Relaxed structures: PbSnSSe

The S and Se atoms of PbSnSSe were arranged in different patterns on the sites that they share. All patterns used one cell of 16 atoms with 8 of these sites, and the atoms and the lattice relaxed.

PbSnSSe (P2/m), relaxed in PBEsol:
{"group": "P2/m", "cell": {"a": 7.254, "b": 4.188, "c": 7.263, "beta": 109.45}, "sites": [["Pb", "1a", 0, 0, 0], ["Pb", "1e", 0.5, 0.5, 0], ["S", "2n", 0.2528, 0.5, 0.2588], ["Se", "2m", 0.2471, 0, 0.7414], ["Sn", "1f", 0, 0.5, 0.5], ["Sn", "1g", 0.5, 0, 0.5]]}

PbSnSSe (P21/m), relaxed in PBEsol:
{"group": "P2_1/m", "cell": {"a": 7.242, "b": 4.186, "c": 7.26, "beta": 109.48}, "sites": [["Pb", "2e", 0.2414, 0.25, 0.9967], ["S", "2e", 0.0024, 0.25, 0.2624], ["Se", "2e", 0.4968, 0.25, 0.7439], ["Sn", "2e", 0.2379, 0.75, 0.4977]]}

PbSnSSe (R3m), relaxed in PBEsol:
{"group": "R3m", "cell": {"a": 8.367, "c": 20.529}, "sites": [["Pb", "3a", 0, 0, 0.0033], ["Pb", "9b", 0.0074, 0.5037, 0.0012], ["S", "3a", 0, 0, 0.2454], ["S", "9b", 0.0019, 0.5009, 0.7537], ["Se", "3a", 0, 0, 0.7518], ["Se", "9b", 0.0011, 0.5005, 0.2477], ["Sn", "3a", 0, 0, 0.4971], ["Sn", "9b", 0.1724, 0.3447, 0.8321]]}
